Crystal record: PdCo4 (I4/mmm)

PdCo4 was built from RhCo4 (I4/mmm; itself made from Co by substitution) by replacing Rh by Pd.

How was it computed?
The geometry is from PBEsol (VASP, 450 eV cutoff) under symmetry constraints. Values from the machine-learned potential MACE-MPA-0 follow a separate relaxation.

Computing times, on virtual CPUs of a shared server
Method | k-points | One run
PBEsol (VASP) | 14×14×14 | 3.4 min on 2 CPUs
MACE-MPA-0 | n/a | under 1 s on 1 CPU
One run is the wall time to compute the 5-atom cell from scratch, at fixed geometry with those k-points, plus any analysis of its bands, orbitals and charges, which differs between methods.

The plasma energy is the unscreened one, from the bands' slopes on the Fermi surface, which was sampled on a fine grid of its own, and not on the k-mesh. It is not the plasmon's energy, which is shifted by transitions between bands. Among metals that have been measured, Drude fits to optical data mostly come within 10% of such values for simple and noble metals. They are up to about 40% lower for transition metals and their compounds, and lower still for strongly correlated ones. The mean over directions is a root mean square. Bulk PdCo4 was computed with parallel spins. At its relaxed geometry under PBEsol, the lower of two antiparallel starts ends about 20 meV per magnetic atom higher, and no other order was tried.

Where are the atoms?
The crystal is tetragonal (I4/mmm). Its primitive cell in JSON:
{"lattice_angstrom": [[0.0, -2.559, 0.0], [-2.559, 0.0, 0.0], [1.2795, -1.2795, -8.6316]], "species": ["Co", "Co", "Co", "Co", "Pd"], "fractional": [[0.702, 0.298, 0.596], [0.1103, 0.8897, 0.7795], [0.8897, 0.1103, 0.2205], [0.298, 0.702, 0.404], [0.5, 0.5, 0.0]]}

What is known of its stability?
At 0 K, MACE-MPA-0 finds no imaginary vibration in a supercell of 80 atoms. In PBEsol it is unstable against its elements.

What does the calculation predict?
Formation energy (eV/atom): PBEsol gives 0.059, MACE-MPA-0 gives 0.050
Spin moment per atom (μB): PBEsol gives 1.38
Volume per atom (Å³): PBEsol gives 11.31, MACE-MPA-0 gives 11.91
Drude plasma energy (mean over directions), in eV: PBEsol gives 6.39

It has no band gap in PBEsol, and the states at the Fermi level are mainly Co d.